Nb4InZnC2 (P-6m2)

This crystal was modelled from Nb4InGaC2 (P-6m2) by replacing Ga by Zn.

Structure relaxed by r2SCAN in our DFT code. Relaxed separately: PBEsol (our DFT code).

Computing times, on virtual CPUs of a shared AMD EPYC server
Method | k-points | One run
r2SCAN (our DFT code) | 13×13×3 | 61 s on 1 CPU
PBEsol (our DFT code) | 13×13×3 | 18 s on 1 CPU
SCAN (VASP) | 13×13×3 | not given
HSE06 (our DFT code) | 11×11×3 | 41 s on 6 CPUs
HISS (our DFT code) | 11×11×3 | 37 s on 6 CPUs
One run is the wall time to compute the 8-atom cell from scratch, at fixed geometry with those k-points, plus any analysis of its bands, orbitals and charges, which differs between methods.

The formation energy's elemental references include diamond-cubic C. The resistivity is only the part that phonons cause in a perfect, ordered crystal, by the Boltzmann equation with harmonic phonons and no thermal expansion. In tests, half of 74 compounds measured 1.1 to 2 times r2SCAN's value, or 1.2 to 2.1 times PBEsol's, in part from their defects. A quarter measured more, carbides often several times as much, and a few about a third less than was computed. The mean over directions is the inverse of the mean conductivity, and is near a polycrystal's value.

The crystal is hexagonal (P-6m2). Its primitive cell in POSCAR format:
Nb4InZnC2
1.0
3.1654 0 0
-1.5827 2.7413 0
0 0 14.0022
C Zn Nb In
2 1 4 1
Direct
0.6667 0.3333 0.26
0.6667 0.3333 0.74
0.3333 0.6667 0.5
0 0 0.3437
0 0 0.6563
0.3333 0.6667 0.1734
0.3333 0.6667 0.8266
0 0 0

Property | Method and value
Formation energy (eV/atom) | r2SCAN gives −0.507, PBEsol gives −0.475
Volume per atom (Å³) | r2SCAN gives 15.19, PBEsol gives 14.87
Resistivity from phonons at 300 K (mean over directions), in μΩ cm | r2SCAN gives 40.8, PBEsol gives 33.5
Bulk modulus (GPa) | PBEsol gives 174

It has no band gap in r2SCAN, and the states at the Fermi level are mainly Nb d. It has none in HSE06 or HISS either.

At 0 K, r2SCAN finds no imaginary vibration in a supercell of 400 atoms.